Relaxed structures: InGa3Al2P6

One point defect at a time was put into InGa3Al2P6: P vacancy (site 3 of 6); P vacancy (site 4 of 6); In-on-Ga antisite (site 2 of 3). The perfect cell has 36 atoms. Its lattice was held, and the atoms relaxed.

A neutral P vacancy (site 3 of 6) in InGa3Al2P6 (P3m1), 36-atom cell, spin-polarized, relaxed in PBE (VASP):
{"group": "P31m", "cell": {"a": 6.814, "c": 19.461}, "sites": [["Al", "1a", 0, 0, 0.8303], ["Al", "2b", "1/3", "2/3", 0.8253], ["Al", "3c", 0, 0.6704, 0.3423], ["Ga", "1a", 0, 0, 0.5155], ["Ga", "2b", "1/3", "2/3", 0.5043], ["Ga", "3c", 0, 0.6646, 0.9923], ["Ga", "3c", 0, 0.6825, 0.6619], ["In", "1a", 0, 0, 0.167], ["In", "2b", "1/3", "2/3", 0.1699], ["P", "1a", 0, 0, 0.3], ["P", "1a", 0, 0, 0.9532], ["P", "2b", "1/3", "2/3", 0.3032], ["P", "2b", "1/3", "2/3", 0.626], ["P", "2b", "1/3", "2/3", 0.9498], ["P", "3c", 0, 0.6644, 0.1155], ["P", "3c", 0, 0.671, 0.4663], ["P", "3c", 0, 0.6719, 0.7867]]}

A neutral P vacancy (site 4 of 6) in InGa3Al2P6 (P3m1), 36-atom cell, spin-polarized, relaxed in PBE (VASP):
{"group": "P31m", "cell": {"a": 6.814, "c": 19.461}, "sites": [["Al", "1a", 0, 0, 0.3533], ["Al", "2b", "1/3", "2/3", 0.3409], ["Al", "3c", 0, 0.3354, 0.8287], ["Ga", "1a", 0, 0, 0.6676], ["Ga", "1a", 0, 0, 0.9924], ["Ga", "2b", "1/3", "2/3", 0.662], ["Ga", "2b", "1/3", "2/3", 0.9952], ["Ga", "3c", 0, 0.3153, 0.4975], ["In", "3c", 0, 0.3291, 0.171], ["P", "1a", 0, 0, 0.1152], ["P", "1a", 0, 0, 0.7906], ["P", "2b", "1/3", "2/3", 0.1186], ["P", "2b", "1/3", "2/3", 0.4624], ["P", "2b", "1/3", "2/3", 0.787], ["P", "3c", 0, 0.3268, 0.3044], ["P", "3c", 0, 0.3274, 0.6223], ["P", "3c", 0, 0.3352, 0.9528]]}

A neutral In-on-Ga antisite (site 2 of 3) in InGa3Al2P6 (P3m1), 36-atom cell, relaxed in PBE (VASP):
{"group": "P31m", "cell": {"a": 6.814, "c": 19.461}, "sites": [["Al", "1a", 0, 0, 0.8296], ["Al", "2b", "1/3", "2/3", 0.8312], ["Al", "3c", 0, 0.6628, 0.3376], ["Ga", "2b", "1/3", "2/3", 0.5036], ["Ga", "3c", 0, 0.6642, 0.6688], ["Ga", "3c", 0, 0.6678, 0.9933], ["In", "1a", 0, 0, 0.1692], ["In", "1a", 0, 0, 0.5024], ["In", "2b", "1/3", "2/3", 0.1661], ["P", "1a", 0, 0, 0.3013], ["P", "1a", 0, 0, 0.6329], ["P", "1a", 0, 0, 0.9523], ["P", "2b", "1/3", "2/3", 0.2975], ["P", "2b", "1/3", "2/3", 0.6268], ["P", "2b", "1/3", "2/3", 0.9537], ["P", "3c", 0, 0.6472, 0.4598], ["P", "3c", 0, 0.6649, 0.7915], ["P", "3c", 0, 0.6688, 0.1151]]}
